Crystal record: RuZrTiN3 (P3m1)

This crystal was modelled from HfZrTiN3 (P3m1; itself made from TiN by substitution) by replacing Hf by Ru.

The geometry is from PBEsol (GPAW, 850 eV cutoff) under symmetry constraints. Values from the machine-learned potential PET-OMat-S follow a separate relaxation.

Computing times, on virtual CPUs of a shared server
Method | k-points | One run
PBEsol (GPAW) | 15×15×5 | 2.5 min on 4 CPUs
LAK (VASP) | 15×15×5 | not given
PET-OMat-S | n/a | under 1 s on 1 CPU
One run is the wall time to compute the 6-atom cell from scratch, at fixed geometry with those k-points, plus any analysis of its bands, orbitals and charges, which differs between methods.

The density of states is a broadened average over interpolated bands, and can be 20% or more from the value at the Fermi level itself.

Formation energy (eV/atom): PBEsol gives −1.120, PET-OMat-S gives −1.005
Volume per atom (Å³): PBEsol gives 10.13, PET-OMat-S gives 10.50
Bulk modulus (GPa): PET-OMat-S gives 251
Density of states at E_F (states/eV per atom): PBEsol gives 0.39

It has no band gap in PBEsol, and the states at the Fermi level are mainly Ti d and Zr d.

At 0 K, PET-OMat-S finds no imaginary vibration in a supercell of 24 atoms.

The crystal is trigonal (P3m1). Its primitive cell in JSON:
{"lattice_angstrom": [[3.1828, 0.0, 0.0], [-1.5914, 2.7564, 0.0], [0.0, 0.0, 6.9257]], "species": ["N", "N", "N", "Ti", "Zr", "Ru"], "fractional": [[0.3333, 0.6667, 0.8249], [0.0, 0.0, 0.5274], [0.6667, 0.3333, 0.1554], [0.0, 0.0, 0.9787], [0.3333, 0.6667, 0.3441], [0.6667, 0.3333, 0.6696]]}